BaSrSn2Se6 (Amm2)

BaSrSn2Se6 was built from SrSnO3 (Cmcm) by replacing 50% of the Sr by Ba in an ordered pattern, then replacing O by Se.

Our DFT code relaxed the cell in PBEsol, with our DFT code's soft PAW datasets, plane waves to 420 eV, Gaussian smearing of 0.1 eV. That geometry also served for mTASK (VASP). A copy was also relaxed with the machine-learned potential MACE-MPA-0.

Computing times, on virtual CPUs of a shared AMD EPYC server
Method | k-points | One run
PBEsol (our DFT code) | 8×8×3 | 1.9 min on 1 CPU
mTASK (VASP) | 8×8×3 | not given
HSE06 (our DFT code) | 5×5×2 | 2.5 min on 2 CPUs
MACE-MPA-0 | n/a | under 1 s on 1 CPU
One run is the wall time to compute the 10-atom cell from scratch, at fixed geometry with those k-points, plus any analysis of its bands, orbitals and charges, which differs between methods.

The cell's proportions changed by 29% as it relaxed. PBEsol: This metal's shear constants change too much with the k-mesh or smearing to give. mTASK is a more strongly nonlocal form of the meta-GGA TASK, made for the gaps of low-dimensional materials. The density of states is a broadened average over interpolated bands, and can be 20% or more from the value at the Fermi level itself.

The crystal is orthorhombic (Amm2). Its primitive cell in JSON:
{"lattice_angstrom": [[2.0608, 0.0, 5.8699], [2.0608, 0.0, -5.8699], [0.0, 10.7578, 0.0]], "species": ["Se", "Se", "Se", "Se", "Se", "Se", "Ba", "Sr", "Sn", "Sn"], "fractional": [[0.0497, 0.9503, 0.25], [0.9413, 0.0587, 0.75], [0.6574, 0.3426, 0.5332], [0.3435, 0.6565, 0.4789], [0.3435, 0.6565, 0.0211], [0.6574, 0.3426, 0.9668], [0.7621, 0.2379, 0.25], [0.2434, 0.7566, 0.75], [0.0009, 0.9991, 0.9968], [0.0009, 0.9991, 0.5032]]}

At 0 K, PBEsol finds no imaginary vibration at the zone centre.

Property | PBEsol | MACE-MPA-0 | mTASK
Formation energy (eV/atom) | −1.006 | −0.978 | n/a
Volume per atom (Å³) | 26.03 | 27.64 | n/a
Bulk modulus (GPa) | 55 | 46 | n/a
Density of states at E_F (states/eV per atom) | 0.25 | n/a | 0.16

It has no band gap in PBEsol, and the states at the Fermi level are mainly Se p. r2SCAN in the program GPAW has no result, as it relaxes the crystal to another structure.